Ga4AlBN6 (P3m1)

The starting structure is that of GaN (P6_3mc), with 1/6 of the Ga replaced by Al and 1/6 of the Ga replaced by B in one ordered arrangement.

How was it computed?
Structure relaxed by PBEsol in the program VASP. Also run on that structure: the hybrid PBE0@PBE (GPAW). Relaxed separately: the machine-learned potential PET-OMat-S.

Computing times, on virtual CPUs of a shared server
Method | k-points | One run
PBEsol (VASP) | 9×9×2 | not given
MS2 (VASP) | 9×9×2 | not given
PBE0@PBE (GPAW) | 5×5×1 | 77 s on 2 CPUs
PET-OMat-S | n/a | under 1 s on 1 CPU
One run is the wall time to compute the 12-atom cell from scratch, at fixed geometry with those k-points, plus any analysis of its bands, orbitals and charges, which differs between methods.

A machine-learned potential finds that this structure, once disturbed, distorts and gains at least 102 meV per atom.

Where are the atoms?
The crystal is trigonal (P3m1). Its primitive cell in POSCAR format:
Ga4AlBN6
1.0
3.0865 0 0
-1.5432 2.673 0
0 0 15.0317
B N Al Ga
1 6 1 4
Direct
0 0 0.5116
0 0 0.3017
0.6667 0.3333 0.1267
0 0 0.6116
0.6667 0.3333 0.4779
0 0 0.9517
0.6667 0.3333 0.776
0.6667 0.3333 0.6509
0 0 0.1729
0.6667 0.3333 0.3479
0 0 0.8231
0.6667 0.3333 0.998

Al has 4 N at 1.88 Å; Ga has 4 N at 1.91 to 1.95 Å; B has 4 N at 1.50 to 1.85 Å.

What is known of its stability?
At 0 K, PET-OMat-S finds it unstable against strain.

What does the calculation predict?
Property | Method and value
Band gap (eV) | PBEsol gives 2.43, PBE0@PBE gives 4.50
Formation energy (eV/atom) | PBEsol gives −0.707, PET-OMat-S gives −0.603
Volume per atom (Å³) | PBEsol gives 10.33, PET-OMat-S gives 10.63
Harmonic-mean electron mass (m_e) | PBEsol gives 0.263
Harmonic-mean hole mass (m_e) | PBEsol gives 0.60

In PBEsol the gap is direct; the valence edge is mainly N p; the conduction edge is mainly N s and Ga s.